Monoclinic LaY3O8 from first principles

This crystal was derived from LaO2 (Amm2) by replacing 75% of the La by Y in an ordered pattern.

HSE06: hybrid DFT (our DFT code), gave the structure
r2SCAN: meta-GGA DFT (our DFT code), relaxed for itself
MACE-MPA-0: machine-learned potential, relaxed for itself

Computing times, on virtual CPUs of a shared AMD EPYC server
Method | k-points | One run
HSE06 (our DFT code) | 4×4×4 | 64 s on 2 CPUs
r2SCAN (our DFT code) | 4×4×4 | 35 s on 1 CPU
mBJ (VASP) | 4×4×4 | not given
r2SCAN0 (VASP) | 3×3×2 | not given
HSE06+BSE (VASP) | 4×4×4 | not given
MACE-MPA-0 | n/a | under 1 s on 1 CPU
One run is the wall time to compute the 12-atom cell from scratch, at fixed geometry with those k-points, plus any analysis of its bands, orbitals and charges, which differs between methods. The time of a method with +BSE in its name includes its semilocal bands and screening, but not the run whose gap it borrows.

The crystal is monoclinic (Cm). Its primitive cell in extended XYZ format, in Å:
12
Lattice="0.0017 4.198 3.5273 0.0017 -4.198 3.5273 5.4225 0 -1.761" pbc="T T T"
O 4.047 -0.033 3.531
O 4.045 0.033 0.003
O 4.583 2.099 1.737
O 4.553 -2.099 1.797
O 1.567 -0.733 5.251
O 1.555 -0.736 1.798
O 1.565 0.733 1.724
O 1.556 0.736 5.325
Y 5.397 -4.186 1.767
Y 5.397 -0.012 1.767
Y 3.224 -2.099 3.538
La 3.041 2.099 3.527

Band gap (eV): HSE06 gives 4.48, r2SCAN gives 2.89
Formation energy (eV/atom): HSE06 gives −2.987, r2SCAN gives −3.142, MACE-MPA-0 gives −3.025
Volume per atom (Å³): HSE06 gives 13.38, r2SCAN gives 13.41, MACE-MPA-0 gives 13.83
Bulk modulus (GPa): MACE-MPA-0 gives 113
Harmonic-mean electron mass (m_e): r2SCAN gives 0.640
Harmonic-mean hole mass (m_e): r2SCAN gives 1.44

In HSE06 the gap is indirect. mBJ in the program VASP disagrees on the harmonic-mean electron mass, giving 1.335 m_e.

At 0 K, HSE06 finds no imaginary vibration at the zone centre. Its HSE06 energy of mixing from LaO2 and YO2 in the Amm2 structure is +5 meV/atom.